Relaxed structures: Pd5Cu3

Shear strain was applied to Pd5Cu3 between [100] and [001]. The strain is the decrease of the right angle between them, in hundredths of a radian. Indices refer to the conventional cell of the ordered crystal (P4/mmm). On the cubic axes of the simpler crystal in which Cu and Pd aren't told apart, [001] is of the type <100> and [100] is of the type <110>. Only the atoms relaxed in the strained cells.

Pd5Cu3 (P4/mmm), relaxed in HSE06:
{"group": "P4/mmm", "cell": {"a": 2.751, "c": 14.676}, "sites": [["Cu", "1a", 0, 0, 0], ["Cu", "2h", 0.5, 0.5, 0.3788], ["Pd", "1b", 0, 0, 0.5], ["Pd", "2g", 0, 0, 0.2583], ["Pd", "2h", 0.5, 0.5, 0.1208]]}

Pd5Cu3 (P4/mmm), +0.75% shear strain between [100] and [001], relaxed in r2SCAN:
{"group": "P2/m", "cell": {"a": 2.742, "b": 2.742, "c": 14.56, "beta": 90.43}, "sites": [["Cu", "1a", 0, 0, 0], ["Cu", "2n", 0.4997, 0.5, 0.3793], ["Pd", "1c", 0, 0, 0.5], ["Pd", "2m", 0.0004, 0, 0.7411], ["Pd", "2n", 0.5, 0.5, 0.8795]]}

Pd5Cu3 (P4/mmm), +0.75% shear strain between [100] and [001], relaxed in PBEsol:
{"group": "P2/m", "cell": {"a": 2.721, "b": 2.721, "c": 14.486, "beta": 90.43}, "sites": [["Cu", "1a", 0, 0, 0], ["Cu", "2n", 0.4998, 0.5, 0.3789], ["Pd", "1c", 0, 0, 0.5], ["Pd", "2m", 0.0002, 0, 0.7421], ["Pd", "2n", 0.4999, 0.5, 0.121]]}

Pd5Cu3 (P4/mmm), +0.75% shear strain between [100] and [001], relaxed in HSE06:
{"group": "P2/m", "cell": {"a": 2.751, "b": 2.751, "c": 14.677, "beta": 90.43}, "sites": [["Cu", "1a", 0, 0, 0], ["Cu", "2n", 0.4999, 0.5, 0.3788], ["Pd", "1c", 0, 0, 0.5], ["Pd", "2m", 0.0003, 0, 0.7417], ["Pd", "2n", 0.4999, 0.5, 0.8792]]}

Pd5Cu3 (P4/mmm), +1.5% shear strain between [100] and [001], relaxed in r2SCAN:
{"group": "P2/m", "cell": {"a": 2.742, "b": 2.742, "c": 14.56, "beta": 90.86}, "sites": [["Cu", "1a", 0, 0, 0], ["Cu", "2n", 0.4994, 0.5, 0.3793], ["Pd", "1c", 0, 0, 0.5], ["Pd", "2m", 0.0008, 0, 0.7411], ["Pd", "2n", 0.5, 0.5, 0.8795]]}

Pd5Cu3 (P4/mmm), +1.5% shear strain between [100] and [001], relaxed in PBEsol:
{"group": "P2/m", "cell": {"a": 2.721, "b": 2.721, "c": 14.487, "beta": 90.86}, "sites": [["Cu", "1a", 0, 0, 0], ["Cu", "2n", 0.4996, 0.5, 0.3789], ["Pd", "1c", 0, 0, 0.5], ["Pd", "2m", 0.0004, 0, 0.7421], ["Pd", "2n", 0.4999, 0.5, 0.121]]}

Pd5Cu3 (P4/mmm), +1.5% shear strain between [100] and [001], relaxed in HSE06:
{"group": "P2/m", "cell": {"a": 2.751, "b": 2.751, "c": 14.677, "beta": 90.86}, "sites": [["Cu", "1a", 0, 0, 0], ["Cu", "2n", 0.4997, 0.5, 0.3788], ["Pd", "1c", 0, 0, 0.5], ["Pd", "2m", 0.0006, 0, 0.7417], ["Pd", "2n", 0.4998, 0.5, 0.8792]]}

Pd5Cu3 (P4/mmm), +2.25% shear strain between [100] and [001], relaxed in r2SCAN:
{"group": "P2/m", "cell": {"a": 2.742, "b": 2.742, "c": 14.561, "beta": 91.29}, "sites": [["Cu", "1a", 0, 0, 0], ["Cu", "2n", 0.4991, 0.5, 0.3793], ["Pd", "1c", 0, 0, 0.5], ["Pd", "2m", 0.0013, 0, 0.7411], ["Pd", "2n", 0.5, 0.5, 0.8795]]}

Pd5Cu3 (P4/mmm), +2.25% shear strain between [100] and [001], relaxed in PBEsol:
{"group": "P2/m", "cell": {"a": 2.721, "b": 2.721, "c": 14.487, "beta": 91.29}, "sites": [["Cu", "1a", 0, 0, 0], ["Cu", "2n", 0.4994, 0.5, 0.3789], ["Pd", "1c", 0, 0, 0.5], ["Pd", "2m", 0.0006, 0, 0.7421], ["Pd", "2n", 0.4998, 0.5, 0.121]]}

Pd5Cu3 (P4/mmm), +2.25% shear strain between [100] and [001], relaxed in HSE06:
{"group": "P2/m", "cell": {"a": 2.751, "b": 2.751, "c": 14.678, "beta": 91.29}, "sites": [["Cu", "1a", 0, 0, 0], ["Cu", "2n", 0.4996, 0.5, 0.3788], ["Pd", "1c", 0, 0, 0.5], ["Pd", "2m", 0.0009, 0, 0.7416], ["Pd", "2n", 0.4997, 0.5, 0.8792]]}
